Relaxed structures: Ga2AlAs3

The Al and Ga atoms of Ga2AlAs3 were arranged in different patterns on the sites that they share. All patterns used one cell of 12 atoms with 6 of these sites, and the atoms and the lattice relaxed.

Ga2AlAs3 (Cc), relaxed in PBEsol (GPAW):
{"group": "Cc", "cell": {"a": 6.967, "b": 12.066, "c": 6.967, "beta": 109.47}, "sites": [["Al", "4a", 0.4167, 0.4167, 0.5008], ["As", "4a", 0.0408, 0.0831, 0.375], ["As", "4a", 0.0409, 0.2497, 0.8755], ["As", "4a", 0.0421, 0.4167, 0.3756], ["Ga", "4a", 0.416, 0.0833, 0.5004], ["Ga", "4a", 0.4162, 0.2499, 0.0002]]}

Ga2AlAs3 (Cm), relaxed in PBEsol (GPAW):
{"group": "Cm", "cell": {"a": 6.967, "b": 12.067, "c": 6.966, "beta": 109.46}, "sites": [["Al", "4b", 0.1661, 0.1667, 0.9999], ["As", "2a", 0.2909, 0, 0.8761], ["As", "2a", 0.2914, 0.5, 0.3754], ["As", "4b", 0.2909, 0.1667, 0.3744], ["As", "4b", 0.2918, 0.3331, 0.8761], ["Ga", "2a", 0.1661, 0.5, 0.0002], ["Ga", "2a", 0.1668, 0, 0.5008], ["Ga", "4b", 0.1662, 0.3333, 0.5008]]}
